Relaxed structures: Ni8Ge5Si3

In Ni8Ge5Si3, one Ge atom in 10 (site 5 of 5) was replaced by Cu or Bi. All runs used one cell of 32 atoms, in which the atoms and the lattice relaxed.

Cu substituting for Ge (site 5 of 5) in Ni8Ge5Si3 (Pm), 1 in 10, relaxed in PBE:
32
Lattice="-5.387 3.3233 -0.0113 5.387 3.3233 0.0113 -0.0239 -3.3233 -11.6756" pbc="T T T"
Ge -1.684 0.017 -11.258
Ge 3.703 -0.017 -11.246
Ni -0.059 -1.662 -10.517
Ni -0.016 1.662 -10.51
Ni -2.68 1.662 -9.82
Ni 2.715 1.662 -9.817
Ge 1.021 -0.007 -9.173
Ge 1.021 3.331 -9.173
Si -1.016 -1.662 -8.26
Si -0.99 1.662 -8.281
Ni -2.586 0.024 -7.642
Ni 2.801 -0.024 -7.63
Ni -0.058 -0.002 -6.931
Ni -0.058 3.325 -6.931
Ge -3.718 1.662 -6.293
Ge 1.715 1.662 -6.329
Si -1.702 0.046 -5.306
Si -1.702 3.277 -5.306
Ni -0.028 1.662 -4.803
Ni -0.094 4.985 -4.735
Ni 2.623 1.662 -4.068
Ni -2.855 1.662 -4.047
Si 0.898 0.06 -3.367
Si 0.898 3.263 -3.367
Cu -0.948 1.662 -2.51
Ge -1.042 4.985 -2.487
Ni 2.656 3.291 -1.886
Ni -2.731 3.356 -1.897
Ni 0.085 -0.1 -1.109
Ni 0.085 3.423 -1.109
Ge 1.608 1.662 -0.507
Ge 1.757 4.985 -0.494

Bi substituting for Ge (site 5 of 5) in Ni8Ge5Si3 (Pm), 1 in 10, relaxed in PBE:
32
Lattice="-5.3609 3.4688 0.0026 5.3609 3.4688 -0.0026 0.0056 -3.4688 -11.6658" pbc="T T T"
Ge -1.644 0.045 -11.11
Ge 3.717 -0.045 -11.112
Ni 0.006 1.734 -10.472
Ni -0.067 -1.734 -10.433
Ni 2.718 1.734 -9.804
Ni -2.679 1.734 -9.749
Ge 1.022 0.009 -9.184
Ge 1.022 3.46 -9.184
Si -0.989 -1.734 -8.205
Si -0.975 1.734 -8.224
Ni -2.551 0 -7.643
Ni 2.81 0 -7.645
Ni -0.027 0.007 -6.938
Ni -0.027 3.462 -6.938
Ge -3.705 1.734 -6.426
Ge 1.712 1.734 -6.382
Si -1.687 -0.004 -5.374
Si -1.687 3.473 -5.374
Ni -0.021 1.734 -4.81
Ni -0.064 5.203 -4.756
Ni -2.799 1.734 -4.213
Ni 2.634 1.734 -4.097
Si 1.054 -0.022 -3.544
Si 1.054 3.491 -3.544
Ge -0.997 5.203 -2.498
Bi -1.036 1.734 -2.375
Ni 2.576 3.301 -1.833
Ni -2.785 3.637 -1.831
Ni 0.079 -0.177 -1.06
Ni 0.079 3.646 -1.06
Ge 1.76 5.203 -0.456
Ge 1.588 1.734 -0.378
